Crystal record: TaW2C2 (R-3m)

This crystal was modelled from TaV2C2 (R-3m) by replacing V by W.

Structure relaxed by r2SCAN in the program VASP. Also run on that structure: RPA@r2SCAN (VASP). Relaxed separately: the machine-learned potential MACE-MPA-0.

Computing times, on virtual CPUs of a shared AMD EPYC server
Method | k-points | One run
r2SCAN (VASP) | 15×15×15 | 3.4 min on 4 CPUs
r2SCAN+rVV10 (VASP) | 15×15×15 | 3.5 min on 4 CPUs
RPA@r2SCAN (VASP) | n/a | 33 min on 16 CPUs
MACE-MPA-0 | n/a | under 1 s on 1 CPU
One run is the wall time to compute the 5-atom cell from scratch, at fixed geometry with those k-points, plus any analysis of its bands, orbitals and charges, which differs between methods. The RPA's time for a cell covers about twenty starts of its program, on the primitive cell and several k-meshes, which count as one run.

The formation energy's elemental references include diamond-cubic C. The RPA's numerical error is about 5 meV per atom in a crystal with a clear gap and 15 in one without, or at times three times that, so it doesn't resolve smaller differences. The density of states is a broadened average over interpolated bands, and can be 20% or more from the value at the Fermi level itself.

Trigonal, R-3m (No. 166, hexagonal axes), with a = 3.056 Å, c = 22.181 Å
C 6c (0, 0, 0.3938)
W 6c (0, 0, 0.2194)
Ta 3a (0, 0, 0)

Method | Formation energy (eV/atom) | Volume per atom (Å³) | Bulk modulus (GPa) | Density of states at E_F (states/eV per atom)
r2SCAN | −0.256 | 11.96 | n/a | 0.36
RPA@r2SCAN | −0.272 | n/a | n/a | n/a
MACE-MPA-0 | −0.276 | 11.97 | 341 | n/a

It has no band gap in r2SCAN, and the states at the Fermi level are mainly W d.

At 0 K, MACE-MPA-0 finds no imaginary vibration in a supercell of 80 atoms.